Computed properties of VWAl (Cmcm)

The starting structure is a calculated one from the Alexandria database (agm003609310).

r2SCAN: meta-GGA DFT, gave the structure
HSE06: hybrid DFT, relaxed for itself

Computing times, on virtual CPUs of a shared AMD EPYC server
Method | k-points | One run
r2SCAN | 12×9×12 | 64 s on 1 CPU
r2SCAN+SOC | 12×9×12 | 66 s on 2 CPUs
HSE06 | 10×7×10 | 37 s on 6 CPUs
PBEsol+DMFT (w2dynamics) | 12×8×12 | not given
One run is the wall time to compute the 6-atom cell from scratch, at fixed geometry with those k-points, plus any analysis of its bands, orbitals and charges, which differs between methods. DMFT's k-points and times are for primitive cells, which can have fewer atoms, and one run covers its bands and all the iterations of its loop.

The plasma energy is the unscreened one, from the bands' slopes on the Fermi surface, which was sampled on a fine grid of its own, and not on the k-mesh. It is not the plasmon's energy, which is shifted by transitions between bands. Among metals that have been measured, Drude fits to optical data mostly come within 10% of such values for simple and noble metals. They are up to about 40% lower for transition metals and their compounds, and lower still for strongly correlated ones. The mean over directions is a root mean square. Spin-orbit coupling can matter with W: in tests on metals with 5d elements, it lowered the plasma energy by 5% typically and 17% at most. The resistivity is only the part that phonons cause in a perfect, ordered crystal, by the Boltzmann equation with harmonic phonons and no thermal expansion. In tests, half of 74 compounds measured 1.1 to 2 times r2SCAN's value, or 1.2 to 2.1 times PBEsol's, in part from their defects. A quarter measured more, carbides often several times as much, and a few about a third less than was computed. Spin-orbit coupling is left out, and can matter with W: in tests with Ta, W, Re, Ir and Pt, leaving it out put the resistivity 4 to 36% low. The mean over directions is the inverse of the mean conductivity, and is near a polycrystal's value. HSE06 tends to make a metal's bands too wide and its moments too large, so a GGA is often nearer to measurement.

Formation energy (eV/atom): r2SCAN gives −0.149, HSE06 gives −0.170
Volume per atom (Å³): r2SCAN gives 14.50, HSE06 gives 14.41
Resistivity from phonons at 300 K (mean over directions), in μΩ cm: r2SCAN gives 14.5
Drude plasma energy (mean over directions), in eV: r2SCAN gives 4.30

It has no band gap in r2SCAN, and the states at the Fermi level are mainly V d and W d. It has none in HSE06 either. Dynamical mean-field theory (PBEsol+DMFT in w2dynamics; U = 4.9 eV and J = 0.64 eV on V d) describes the paramagnet at 600 K. Such results depend on U and J. The paramagnet is a Fermi liquid. It has a mass enhancement of 1.1 and no large unscreened d moment.

At 0 K, r2SCAN finds no imaginary vibration in a supercell of 288 atoms.

The crystal is orthorhombic (Cmcm). Its primitive cell in POSCAR format:
VWAl
1.0
3.1365 0 0
0 0 4.2716
1.5683 -6.4945 0
Al V W
2 2 2
Direct
0.747 0.75 0.5059
0.253 0.25 0.4941
0.0832 0.75 0.8337
0.9168 0.25 0.1663
0.4152 0.75 0.1697
0.5848 0.25 0.8303